Relaxed structures: CoGa

Biaxial strain was applied to CoGa in the (001) plane. Positive strain is tensile. The atoms and the rest of the lattice relaxed, so that the only stress is the imposed one.

CoGa (Pm-3m), -1.5% biaxial strain in the (001) plane, relaxed in r2SCAN (VASP):
{"group": "P4/mmm", "cell": {"a": 2.801, "c": 2.909}, "sites": [["Co", "1a", 0, 0, 0], ["Ga", "1d", 0.5, 0.5, 0.5]]}

CoGa (Pm-3m), -1.5% biaxial strain in the (001) plane, relaxed in PBEsol (VASP):
{"group": "P4/mmm", "cell": {"a": 2.797, "c": 2.914}, "sites": [["Co", "1a", 0, 0, 0], ["Ga", "1d", 0.5, 0.5, 0.5]]}

CoGa (Pm-3m), -1.5% biaxial strain in the (001) plane, relaxed in LAK (VASP):
{"group": "P4/mmm", "cell": {"a": 2.842, "c": 2.946}, "sites": [["Co", "1a", 0, 0, 0], ["Ga", "1d", 0.5, 0.5, 0.5]]}

CoGa (Pm-3m), -3% biaxial strain in the (001) plane, relaxed in r2SCAN (VASP):
{"group": "P4/mmm", "cell": {"a": 2.759, "c": 2.983}, "sites": [["Co", "1a", 0, 0, 0], ["Ga", "1d", 0.5, 0.5, 0.5]]}

CoGa (Pm-3m), -3% biaxial strain in the (001) plane, relaxed in PBEsol (VASP):
{"group": "P4/mmm", "cell": {"a": 2.755, "c": 2.989}, "sites": [["Co", "1a", 0, 0, 0], ["Ga", "1d", 0.5, 0.5, 0.5]]}

CoGa (Pm-3m), -3% biaxial strain in the (001) plane, relaxed in LAK (VASP):
{"group": "P4/mmm", "cell": {"a": 2.798, "c": 3.02}, "sites": [["Co", "1a", 0, 0, 0], ["Ga", "1d", 0.5, 0.5, 0.5]]}

CoGa (Pm-3m), -4.5% biaxial strain in the (001) plane, relaxed in r2SCAN (VASP):
{"group": "P4/mmm", "cell": {"a": 2.716, "c": 3.062}, "sites": [["Co", "1a", 0, 0, 0], ["Ga", "1d", 0.5, 0.5, 0.5]]}

CoGa (Pm-3m), -4.5% biaxial strain in the (001) plane, relaxed in PBEsol (VASP):
{"group": "P4/mmm", "cell": {"a": 2.712, "c": 3.066}, "sites": [["Co", "1a", 0, 0, 0], ["Ga", "1d", 0.5, 0.5, 0.5]]}

CoGa (Pm-3m), -4.5% biaxial strain in the (001) plane, relaxed in LDA (Quantum ESPRESSO) (doubtful):
{"group": "P4/mmm", "cell": {"a": 2.68, "c": 3.035}, "sites": [["Co", "1a", 0, 0, 0], ["Ga", "1d", 0.5, 0.5, 0.5]]}

CoGa (Pm-3m), -4.5% biaxial strain in the (001) plane, relaxed in LAK (VASP):
{"group": "P4/mmm", "cell": {"a": 2.755, "c": 3.092}, "sites": [["Co", "1a", 0, 0, 0], ["Ga", "1d", 0.5, 0.5, 0.5]]}

CoGa (Pm-3m), -4.5% biaxial strain in the (001) plane, other dimensions held, relaxed in r2SCAN (VASP):
{"group": "P4/mmm", "cell": {"a": 2.716, "c": 2.844}, "sites": [["Co", "1a", 0, 0, 0], ["Ga", "1d", 0.5, 0.5, 0.5]]}

CoGa (Pm-3m), -4.5% biaxial strain in the (001) plane, other dimensions held, relaxed in PBEsol (VASP):
{"group": "P4/mmm", "cell": {"a": 2.712, "c": 2.84}, "sites": [["Co", "1a", 0, 0, 0], ["Ga", "1d", 0.5, 0.5, 0.5]]}

CoGa (Pm-3m), -4.5% biaxial strain in the (001) plane, other dimensions held, relaxed in LAK (VASP):
{"group": "P4/mmm", "cell": {"a": 2.755, "c": 2.885}, "sites": [["Co", "1a", 0, 0, 0], ["Ga", "1d", 0.5, 0.5, 0.5]]}
